Crystal record: PbCrF5 (P21/c)

The starting structure is that of CaAlF5 (P21/c), with Al replaced by Cr, and Ca replaced by Pb.

VASP relaxed the atoms and the lattice in PBE+U, with PBE PAW potentials (F, Cr_pv, Pb_d), a 520 eV cutoff, Gaussian smearing of 0.05 eV, U = 3.7 eV on Cr d and 4×2×3 k-points along the computed cell's own vectors. r2SCAN was run once at that geometry, with no U, from the same starting spins. Its potential for Cr has the 3p shell in the core. The spins are collinear and spin–orbit coupling is left out, so no moment has an orbital part. An atom's moment is the part within a sphere round it, so the atoms' moments needn't add up to the cell's. In a test, such moments on V to Ni lay typically 0.2 to 0.4 μB from measured ordered moments. In a test, a search of spin orders like the one below ended with antiparallel spins for three in four known antiferromagnets, and with parallel ones for seven in eight ferromagnets.

Computing times, on virtual CPUs of a shared server
Method | k-points | Work | Runs | Total CPU time
PBE+U (VASP) | 4×2×3 | 1 cell of 28 atoms, relaxed | 6 | 7.3 h
r2SCAN (VASP) | 4×2×3 | 1 cell of 28 atoms, fixed geometry | 1 | 2.9 h
A total includes any relaxation, mostly from another method's geometry, and further runs for band edges, spin states, other properties or references, whose cells and meshes can differ.

The PBE+U formation energy is against the pure elements, each relaxed by the same method but with no U on Cr. It includes the fitted corrections of Wang et al. (2021) that the Materials Project uses: −0.462 eV for each F and −1.999 eV for each Cr. In a test on known compounds, such values lay typically 0.05 eV per atom from measured enthalpies, and over 0.18 in one case of ten. It doesn't show whether the crystal is stable against other compounds.

The crystal is monoclinic (P21/c). Its 28-atom cell in JSON:
{"lattice_angstrom": [[5.8384, 0.0, 0.023], [0.0, 10.8235, 0.0], [-2.6675, 0.0, 7.3989]], "species": ["F", "F", "F", "F", "F", "F", "F", "F", "F", "F", "F", "F", "F", "F", "F", "F", "F", "F", "F", "F", "Cr", "Cr", "Cr", "Cr", "Pb", "Pb", "Pb", "Pb"], "fractional": [[0.3431, 0.6187, 0.4879], [0.6569, 0.1187, 0.0121], [0.6569, 0.3813, 0.5121], [0.3431, 0.8813, 0.9879], [0.1235, 0.786, 0.6548], [0.8765, 0.286, 0.8452], [0.8765, 0.214, 0.3452], [0.1235, 0.714, 0.1548], [0.1239, 0.3839, 0.187], [0.8761, 0.8839, 0.313], [0.8761, 0.6161, 0.813], [0.1239, 0.1161, 0.687], [0.8441, 0.6348, 0.3619], [0.1559, 0.1348, 0.1381], [0.1559, 0.3652, 0.6381], [0.8441, 0.8652, 0.8619], [0.6325, 0.3717, 0.0608], [0.3675, 0.8717, 0.4392], [0.3675, 0.6283, 0.9392], [0.6325, 0.1283, 0.5608], [0.0999, 0.7515, 0.3986], [0.9001, 0.2515, 0.1014], [0.9001, 0.2485, 0.6014], [0.0999, 0.7485, 0.8986], [0.4747, 0.9836, 0.7453], [0.5253, 0.4836, 0.7547], [0.5253, 0.0164, 0.2547], [0.4747, 0.5164, 0.2453]]}

Spin moments in μB, in the same order of atoms:
PBE+U: 0.00 0.00 0.00 0.00 0.00 0.00 0.00 0.00 −0.01 0.01 −0.01 0.01 0.01 −0.01 0.01 −0.01 0.00 0.00 0.00 0.00 2.91 −2.91 2.91 −2.91 0.00 0.00 0.00 0.00
r2SCAN: 0.01 −0.01 0.01 −0.01 0.00 0.00 0.00 0.00 −0.02 0.02 −0.02 0.02 0.02 −0.02 0.02 −0.02 −0.01 0.01 −0.01 0.01 2.86 −2.86 2.86 −2.86 0.00 0.00 0.00 0.00

Property | Method and value
Net spin moment of the 28-atom cell | PBE+U gives 0.00 μB, r2SCAN gives 0.00 μB
Formation energy | PBE+U gives −2.903 eV/atom
Volume | PBE+U gives 16.72 Å³ per atom

In PBE+U the state given has antiparallel spins that cancel, and a gap at the computed k-points. Its spins started with sizes of 4 μB on Cr. The crystal was first relaxed from a start with parallel spins, and two other patterns of signs were then tried at that geometry. The lower lay 2 meV per atom of Cr below the first state, so it was relaxed in its turn and is the one given. The first had parallel spins, with a net moment of 12.00 μB for this cell. So small a difference leaves the true order open. The relaxation kept the symmetry of the atoms and their starting spins. Any distortions of under 0.02 Å were then averaged out.